Relaxed structures: Hf2ZrTaSe8

A uniaxial stress strained Hf2ZrTaSe8 along [010]. Positive strain is tensile. Indices refer to the conventional cell of the ordered crystal (P2/m). The atoms and the rest of the lattice relaxed, so that the only stress is the imposed one.

Hf2ZrTaSe8 (P2/m), -1% uniaxial strain along [010], relaxed in r2SCAN+D3(BJ) (VASP):
{"group": "P2/m", "cell": {"a": 6.402, "b": 3.642, "c": 12.418, "beta": 90.28}, "sites": [["Hf", "1c", 0, 0, 0.5], ["Hf", "1e", 0.5, 0.5, 0], ["Se", "2m", 0.3361, 0, 0.1286], ["Se", "2m", 0.3396, 0, 0.6263], ["Se", "2n", 0.1699, 0.5, 0.8704], ["Se", "2n", 0.1736, 0.5, 0.3729], ["Ta", "1h", 0.5, 0.5, 0.5], ["Zr", "1a", 0, 0, 0]]}

Hf2ZrTaSe8 (P2/m), -1% uniaxial strain along [010], relaxed in PBE+D3(BJ) (GPAW):
{"group": "P2/m", "cell": {"a": 6.331, "b": 3.603, "c": 12.15, "beta": 90.25}, "sites": [["Hf", "1c", 0, 0, 0.5], ["Hf", "1e", 0.5, 0.5, 0], ["Se", "2m", 0.3346, 0, 0.1343], ["Se", "2m", 0.3401, 0, 0.632], ["Se", "2n", 0.169, 0.5, 0.8649], ["Se", "2n", 0.174, 0.5, 0.3671], ["Ta", "1h", 0.5, 0.5, 0.5], ["Zr", "1a", 0, 0, 0]]}

Hf2ZrTaSe8 (P2/m), -0.5% uniaxial strain along [010], relaxed in r2SCAN+D3(BJ) (VASP):
{"group": "P2/m", "cell": {"a": 6.396, "b": 3.66, "c": 12.407, "beta": 90.18}, "sites": [["Hf", "1c", 0, 0, 0.5], ["Hf", "1e", 0.5, 0.5, 0], ["Se", "2m", 0.3362, 0, 0.1285], ["Se", "2m", 0.3396, 0, 0.6262], ["Se", "2n", 0.1698, 0.5, 0.8705], ["Se", "2n", 0.1736, 0.5, 0.3731], ["Ta", "1h", 0.5, 0.5, 0.5], ["Zr", "1a", 0, 0, 0]]}

Hf2ZrTaSe8 (P2/m), -0.5% uniaxial strain along [010], relaxed in PBE+D3(BJ) (GPAW):
{"group": "P2/m", "cell": {"a": 6.326, "b": 3.621, "c": 12.14, "beta": 90.14}, "sites": [["Hf", "1c", 0, 0, 0.5], ["Hf", "1e", 0.5, 0.5, 0], ["Se", "2m", 0.3347, 0, 0.1341], ["Se", "2m", 0.3401, 0, 0.6318], ["Se", "2n", 0.1688, 0.5, 0.8651], ["Se", "2n", 0.174, 0.5, 0.3672], ["Ta", "1h", 0.5, 0.5, 0.5], ["Zr", "1a", 0, 0, 0]]}

Hf2ZrTaSe8 (P2/m), +0.5% uniaxial strain along [010], relaxed in r2SCAN+D3(BJ) (VASP):
{"group": "P2/m", "cell": {"a": 6.384, "b": 3.697, "c": 12.387, "beta": 90.04}, "sites": [["Hf", "1c", 0, 0, 0.5], ["Hf", "1e", 0.5, 0.5, 0], ["Se", "2m", 0.3363, 0, 0.8718], ["Se", "2m", 0.3396, 0, 0.3741], ["Se", "2n", 0.1697, 0.5, 0.1292], ["Se", "2n", 0.1736, 0.5, 0.6267], ["Ta", "1h", 0.5, 0.5, 0.5], ["Zr", "1a", 0, 0, 0]]}

Hf2ZrTaSe8 (P2/m), +0.5% uniaxial strain along [010], relaxed in PBE+D3(BJ) (GPAW):
{"group": "P2/m", "cell": {"a": 6.314, "b": 3.658, "c": 12.122, "beta": 90.08}, "sites": [["Hf", "1c", 0, 0, 0.5], ["Hf", "1e", 0.5, 0.5, 0], ["Se", "2m", 0.3349, 0, 0.8662], ["Se", "2m", 0.3402, 0, 0.3685], ["Se", "2n", 0.1686, 0.5, 0.1345], ["Se", "2n", 0.1739, 0.5, 0.6325], ["Ta", "1h", 0.5, 0.5, 0.5], ["Zr", "1a", 0, 0, 0]]}

Hf2ZrTaSe8 (P2/m), +1% uniaxial strain along [010], relaxed in r2SCAN+D3(BJ) (VASP):
{"group": "P2/m", "cell": {"a": 6.378, "b": 3.715, "c": 12.376, "beta": 90.15}, "sites": [["Hf", "1c", 0, 0, 0.5], ["Hf", "1e", 0.5, 0.5, 0], ["Se", "2m", 0.3363, 0, 0.872], ["Se", "2m", 0.3396, 0, 0.3743], ["Se", "2n", 0.1696, 0.5, 0.129], ["Se", "2n", 0.1735, 0.5, 0.6265], ["Ta", "1h", 0.5, 0.5, 0.5], ["Zr", "1a", 0, 0, 0]]}

Hf2ZrTaSe8 (P2/m), +1% uniaxial strain along [010], relaxed in PBE+D3(BJ) (GPAW):
{"group": "P2/m", "cell": {"a": 6.307, "b": 3.676, "c": 12.113, "beta": 90.19}, "sites": [["Hf", "1c", 0, 0, 0.5], ["Hf", "1e", 0.5, 0.5, 0], ["Se", "2m", 0.335, 0, 0.8663], ["Se", "2m", 0.3402, 0, 0.3687], ["Se", "2n", 0.1685, 0.5, 0.1344], ["Se", "2n", 0.1739, 0.5, 0.6323], ["Ta", "1h", 0.5, 0.5, 0.5], ["Zr", "1a", 0, 0, 0]]}

Hf2ZrTaSe8 (P2/m), +1% uniaxial strain along [010], other dimensions held, relaxed in r2SCAN+D3(BJ) (VASP):
{"group": "P2/m", "cell": {"a": 6.385, "b": 3.715, "c": 12.396, "beta": 90.04}, "sites": [["Hf", "1c", 0, 0, 0.5], ["Hf", "1e", 0.5, 0.5, 0], ["Se", "2m", 0.337, 0, 0.1278], ["Se", "2m", 0.3403, 0, 0.6255], ["Se", "2n", 0.169, 0.5, 0.8712], ["Se", "2n", 0.1729, 0.5, 0.3737], ["Ta", "1h", 0.5, 0.5, 0.5], ["Zr", "1a", 0, 0, 0]]}

Hf2ZrTaSe8 (P2/m), +1% uniaxial strain along [010], other dimensions held, relaxed in PBE+D3(BJ) (GPAW):
{"group": "P2/m", "cell": {"a": 6.319, "b": 3.676, "c": 12.137, "beta": 90.05}, "sites": [["Hf", "1c", 0, 0, 0.5], ["Hf", "1e", 0.5, 0.5, 0], ["Se", "2m", 0.3358, 0, 0.1333], ["Se", "2m", 0.341, 0, 0.631], ["Se", "2n", 0.1677, 0.5, 0.866], ["Se", "2n", 0.1731, 0.5, 0.368], ["Ta", "1h", 0.5, 0.5, 0.5], ["Zr", "1a", 0, 0, 0]]}
